Relaxed structures: Zn4GeSiO8

One point defect at a time was put into Zn4GeSiO8: O vacancy (next to 1 Si); O interstitial. The perfect cell has 42 atoms. Its lattice was held, and the atoms relaxed.

A neutral O vacancy (next to 1 Si) in Zn4GeSiO8 (I-4), 42-atom cell, relaxed in PBE:
41
Lattice="-7.1693 0 0 0 -7.1693 0 3.5846 3.5846 9.9391" pbc="T T T"
Zn -6.05 -5.343 0.843
Zn -1.008 -1.84 0.839
O -2.216 -0.219 0.798
O -4.95 0.096 0.79
O -2.131 -3.45 1.033
O -4.997 -3.668 1.052
Si -3.584 -0.061 1.725
O -0.144 -5.732 2.319
O 0.24 -1.481 2.319
O -3.464 -5.845 2.628
Zn -1.813 -4.692 2.559
Zn -5.125 -2.346 2.586
Ge -0.01 -0.035 3.317
Zn -2.72 -1.754 3.861
O 1.357 -3.669 4.012
O -1.423 -3.393 4.014
Zn -4.736 -5.333 4.11
O -1.506 -0.188 4.272
O 1.457 0.123 4.32
Si -0.037 -3.543 4.919
O -3.474 -5.045 5.618
O -3.711 -2.108 5.586
O -0.159 -4.943 5.826
Zn -1.808 1.064 5.797
O 0.12 -2.198 5.879
Zn 1.779 -1.099 5.862
Ge -3.577 -3.568 6.603
Zn -1.087 -1.781 7.403
O -2.217 -0.136 7.357
O 2.2 0.128 7.383
Zn 1.081 1.805 7.363
O 2.127 -3.699 7.619
O -2.126 -3.448 7.628
Si -3.584 -0.006 8.291
O -0.125 1.451 8.906
O 0.128 -1.493 8.969
Zn 1.811 -2.53 9.192
O -3.707 -1.373 9.235
O -3.438 1.37 9.205
Zn -1.79 2.496 9.152
Ge 0.017 0.002 9.928

A neutral O interstitial in Zn4GeSiO8 (I-4), 42-atom cell, relaxed in PBE:
43
Lattice="-7.1693 0 0 0 -7.1693 0 3.5846 3.5846 9.9391" pbc="T T T"
O -2.171 -0.146 0.652
O -4.945 0.105 0.698
Zn -6.06 -5.398 0.801
O -5.091 -3.683 0.784
Zn -1.099 -1.785 0.8
O -2.118 -3.453 1.019
Si -3.532 0.003 1.565
Zn -5.314 -2.386 2.242
O -0.117 -5.738 2.306
O 0.131 -1.478 2.318
O -3.375 -5.808 2.479
Zn -1.749 -4.664 2.533
O -3.665 -1.348 2.515
Ge 0.007 -0.017 3.326
O -5.36 -3.935 3.464
Zn -4.507 -5.591 4.075
O -1.415 -3.439 4.091
Zn -2.55 -1.776 4.097
O -1.479 -0.119 4.294
O 1.451 0.07 4.361
O 1.353 -3.21 4.647
Si -0.207 -3.49 5.202
O -3.453 -5.086 5.64
O -3.632 -2.047 5.72
O -0.207 -4.959 5.933
Zn 1.71 -1.199 5.881
Zn -1.792 1.025 5.872
O -0.114 -2.115 6.092
Ge -3.6 -3.594 6.594
O -2.227 -0.08 7.437
O 2.175 0.096 7.372
Zn 1.11 1.77 7.381
O 2.076 -3.695 7.545
Zn -1.258 -1.779 7.629
O -2.176 -3.512 7.656
Si -3.629 0.01 8.307
O -0.078 1.472 8.924
O 0.16 -1.502 8.964
Zn 1.835 -2.513 9.096
Zn -1.801 2.413 9.129
O -3.717 -1.379 9.21
O -3.521 1.401 9.196
Ge 0.052 -0.01 9.895
